Relaxed structures: ScGaAl2N4

In ScGaAl2N4, one Ga atom in 4 was replaced by Si or Ge. All runs used one cell of 32 atoms, in which the atoms and the lattice relaxed.

Si substituting for Ga in ScGaAl2N4 (Cmmm), 1 in 4, spin-polarized, relaxed in r2SCAN (VASP):
{"group": "Fmmm", "cell": {"a": 5.936, "b": 11.909, "c": 16.749}, "sites": [["Al", "32p", 0.2499, 0.1251, 0.3753], ["Ga", "4b", 0, 0, 0.5], ["Ga", "8c", 0, 0.25, 0.25], ["N", "8i", 0, 0, 0.1167], ["N", "8i", 0, 0, 0.3774], ["N", "16k", 0.25, 0.1296, 0.25], ["N", "16m", 0, 0.2485, 0.3727], ["N", "16o", 0.2331, 0.1128, 0], ["Sc", "8h", 0, 0.2459, 0.5], ["Sc", "8i", 0, 0, 0.2493], ["Si", "4a", 0, 0, 0]]}

Si substituting for Ga in ScGaAl2N4 (Cmmm), 1 in 4, spin-polarized, relaxed in PBEsol (VASP):
{"group": "Fmmm", "cell": {"a": 5.935, "b": 11.889, "c": 16.717}, "sites": [["Al", "32p", 0.25, 0.1251, 0.3752], ["Ga", "4b", 0, 0, 0.5], ["Ga", "8c", 0, 0.25, 0.25], ["N", "8i", 0, 0, 0.1166], ["N", "8i", 0, 0, 0.3774], ["N", "16k", 0.25, 0.1292, 0.25], ["N", "16m", 0, 0.2486, 0.3728], ["N", "16o", 0.2329, 0.1135, 0], ["Sc", "8h", 0, 0.2455, 0.5], ["Sc", "8i", 0, 0, 0.2493], ["Si", "4a", 0, 0, 0]]}

Ge substituting for Ga in ScGaAl2N4 (Cmmm), 1 in 4, spin-polarized, relaxed in r2SCAN (VASP):
{"group": "Fmmm", "cell": {"a": 5.964, "b": 11.986, "c": 16.816}, "sites": [["Al", "32p", 0.249, 0.1258, 0.3742], ["Ga", "4b", 0, 0, 0.5], ["Ga", "8c", 0, 0.25, 0.25], ["Ge", "4a", 0, 0, 0], ["N", "8i", 0, 0, 0.1205], ["N", "8i", 0, 0, 0.3775], ["N", "16k", 0.25, 0.1299, 0.25], ["N", "16m", 0, 0.249, 0.3724], ["N", "16o", 0.2411, 0.1164, 0], ["Sc", "8h", 0, 0.2471, 0.5], ["Sc", "8i", 0, 0, 0.25]]}

Ge substituting for Ga in ScGaAl2N4 (Cmmm), 1 in 4, spin-polarized, relaxed in PBEsol (VASP):
{"group": "Fmmm", "cell": {"a": 5.961, "b": 11.968, "c": 16.785}, "sites": [["Al", "32p", 0.2492, 0.1258, 0.3742], ["Ga", "4b", 0, 0, 0.5], ["Ga", "8c", 0, 0.25, 0.25], ["Ge", "4a", 0, 0, 0], ["N", "8i", 0, 0, 0.1206], ["N", "8i", 0, 0, 0.3776], ["N", "16k", 0.25, 0.1295, 0.25], ["N", "16m", 0, 0.2491, 0.3725], ["N", "16o", 0.241, 0.1171, 0], ["Sc", "8h", 0, 0.2468, 0.5], ["Sc", "8i", 0, 0, 0.2501]]}
